Trigonal Pd7Cu4Ga from first principles

The starting structure is a calculated one from the Alexandria database (agm006076910).

How was it computed?
Our DFT code relaxed the cell in r2SCAN, with our DFT code's soft PAW datasets, plane waves to 500 eV, Gaussian smearing of 0.1 eV. That geometry also served for the hybrid HSE06 (our DFT code). A copy was also relaxed with PBEsol (our DFT code) and the machine-learned potential PET-OMAD-S.

Computing times, on virtual CPUs of a shared AMD EPYC server
Method | k-points | One run
r2SCAN (our DFT code) | 9×9×3 | 71 s on 1 CPU
r2SCAN (VASP) | 9×9×3 | not given
PBEsol (our DFT code) | 9×9×3 | 52 s on 1 CPU
r2SCAN+rVV10 (our DFT code) | 9×9×3 | 45 s on 1 CPU
HSE06 (our DFT code) | 9×9×3 | 57 s on 12 CPUs
HISS (our DFT code) | 9×9×3 | 51 s on 12 CPUs
PET-OMAD-S | n/a | under 1 s on 1 CPU
One run is the wall time to compute the 12-atom cell from scratch, at fixed geometry with those k-points, plus any analysis of its bands, orbitals and charges, which differs between methods.

HSE06 tends to make a metal's bands too wide and its moments too large, so a GGA is often nearer to measurement. The density of states is a broadened average over interpolated bands, and can be 20% or more from the value at the Fermi level itself.

Where are the atoms?
The crystal is trigonal (P-3m1). Its primitive cell in extended XYZ format, in Å:
12
Lattice="4.2675 0 0 -2.1338 3.6958 0 0 0 10.444" pbc="T T T"
Cu 0 2.464 7.059
Cu 2.134 1.232 3.385
Cu 0 2.464 9.512
Cu 2.134 1.232 0.932
Ga 0 0 5.222
Pd 0 0 0
Pd 0 0 2.757
Pd 0 0 7.687
Pd 0 2.464 1.613
Pd 2.134 1.232 8.831
Pd 0 2.464 4.412
Pd 2.134 1.232 6.032

What does the calculation predict?
Formation energy (eV/atom): r2SCAN gives −0.227, PBEsol gives −0.212, PET-OMAD-S gives −0.224
Volume per atom (Å³): r2SCAN gives 13.73, PBEsol gives 13.47, PET-OMAD-S gives 13.45
Bulk modulus (GPa): PET-OMAD-S gives 173
Density of states within 0.4 eV of E_F (states/eV per atom): r2SCAN gives 0.55, HSE06 gives 0.28, PBEsol gives 0.65
Highest phonon at Γ (cm⁻¹): PBEsol gives 244, PET-OMAD-S gives 243

It has no band gap in r2SCAN. It has none in HSE06 or HISS either.

What is known of its stability?
At 0 K, PBEsol finds almost no stiffness against one strain.